Relaxed structures: Pd6SiSb2

Films of Pd6SiSb2 with (10-10) faces were cut to different thicknesses. Each has the bulk's composition, and bare surfaces. The in-plane lattice was held at the bulk's, and all atoms relaxed.

Pd6SiSb2 (P-62m), relaxed in PBEsol:
{"group": "P-62m", "cell": {"a": 6.95, "c": 3.454}, "sites": [["Pd", "3f", 0, 0.7524, 0], ["Pd", "3g", 0, 0.376, 0.5], ["Sb", "2c", "1/3", "2/3", 0], ["Si", "1b", 0, 0, 0.5]]}

The (10-10) surface of Pd6SiSb2 (P-62m), 6.0 Å film, relaxed in r2SCAN:
9
Lattice="6.9088 0 0 0 3.589 0 0 0 17.5388" pbc="T T F"
Pd 4.851 0 6.72
Sb 6.867 1.795 6.702
Pd 2.603 1.795 7.352
Pd 0.783 0 8.769
Si 3.426 0 8.769
Pd 5.148 1.795 8.769
Pd 2.603 1.795 10.187
Pd 4.851 0 10.819
Sb 6.867 1.795 10.837

The (10-10) surface of Pd6SiSb2 (P-62m), 6.0 Å film, relaxed in PBEsol:
9
Lattice="6.95 0 0 0 3.454 0 0 0 17.5388" pbc="T T F"
Pd 4.837 0 6.688
Sb 6.916 1.727 6.689
Pd 2.61 1.727 7.34
Pd 0.782 0 8.769
Si 3.475 0 8.769
Pd 5.241 1.727 8.769
Pd 2.61 1.727 10.199
Sb 6.916 1.727 10.85
Pd 4.837 0 10.851

The (10-10) surface of Pd6SiSb2 (P-62m), 12.1 Å film, relaxed in r2SCAN:
18
Lattice="6.9088 0 0 0 3.589 0 0 0 23.5663" pbc="T T F"
Sb 6.871 1.795 6.685
Pd 4.883 0 6.799
Pd 2.623 1.795 7.411
Pd 0.807 0 8.728
Si 3.43 0 8.775
Pd 5.132 1.795 8.875
Pd 2.603 1.795 10.299
Sb 0.008 1.795 10.752
Pd 4.732 0 11.101
Pd 1.277 0 12.465
Sb 3.463 1.795 12.814
Pd 6.057 1.795 13.267
Pd 1.678 1.795 14.691
Pd 4.261 0 14.838
Si 6.885 0 14.792
Pd 6.077 1.795 16.155
Pd 1.429 0 16.767
Sb 3.417 1.795 16.881

The (10-10) surface of Pd6SiSb2 (P-62m), 12.1 Å film, relaxed in PBEsol:
18
Lattice="6.95 0 0 0 3.454 0 0 0 23.5663" pbc="T T F"
Sb 6.91 1.727 6.67
Pd 4.866 0 6.754
Pd 2.615 1.727 7.381
Pd 0.798 0 8.726
Si 3.462 0 8.765
Pd 5.197 1.727 8.864
Pd 2.621 1.727 10.306
Sb 0.02 1.727 10.753
Pd 4.785 0 11.101
Pd 1.31 0 12.465
Sb 3.495 1.727 12.813
Pd 6.096 1.727 13.26
Pd 1.722 1.727 14.702
Pd 4.273 0 14.84
Si 6.937 0 14.802
Pd 6.09 1.727 16.185
Pd 1.391 0 16.812
Sb 3.435 1.727 16.896

The (10-10) surface of Pd6SiSb2 (P-62m), 18.1 Å film, relaxed in r2SCAN:
27
Lattice="6.9088 0 0 0 3.589 0 0 0 29.5938" pbc="T T F"
Sb 6.882 1.795 6.707
Pd 4.897 0 6.817
Pd 2.637 1.795 7.413
Pd 0.821 0 8.74
Si 3.44 0 8.772
Pd 5.139 1.795 8.899
Pd 2.611 1.795 10.297
Sb 0.018 1.795 10.778
Pd 4.748 0 11.129
Pd 1.269 0 12.561
Sb 3.435 1.795 12.807
Pd 6.046 1.795 13.318
Pd 4.299 0 14.797
Si 6.873 0 14.797
Pd 1.663 1.795 14.797
Pd 6.046 1.795 16.276
Sb 3.435 1.795 16.787
Pd 1.269 0 17.033
Pd 4.748 0 18.465
Sb 0.018 1.795 18.816
Pd 2.611 1.795 19.297
Pd 5.139 1.795 20.695
Si 3.44 0 20.822
Pd 0.821 0 20.853
Pd 2.637 1.795 22.181
Pd 4.897 0 22.777
Sb 6.882 1.795 22.887

The (10-10) surface of Pd6SiSb2 (P-62m), 18.1 Å film, relaxed in PBEsol:
27
Lattice="6.95 0 0 0 3.454 0 0 0 29.5938" pbc="T T F"
Sb 6.906 1.727 6.671
Pd 4.866 0 6.754
Pd 2.613 1.727 7.368
Pd 0.802 0 8.725
Si 3.461 0 8.746
Pd 5.196 1.727 8.873
Pd 2.629 1.727 10.294
Sb 0.031 1.727 10.761
Pd 4.8 0 11.116
Pd 1.3 0 12.543
Sb 3.468 1.727 12.795
Pd 6.086 1.727 13.288
Pd 4.331 0 14.797
Si 6.932 0 14.797
Pd 1.719 1.727 14.797
Pd 6.086 1.727 16.306
Sb 3.468 1.727 16.799
Pd 1.3 0 17.05
Pd 4.8 0 18.478
Sb 0.031 1.727 18.833
Pd 2.629 1.727 19.3
Pd 5.196 1.727 20.721
Si 3.461 0 20.848
Pd 0.802 0 20.869
Pd 2.613 1.727 22.225
Pd 4.866 0 22.84
Sb 6.906 1.727 22.923
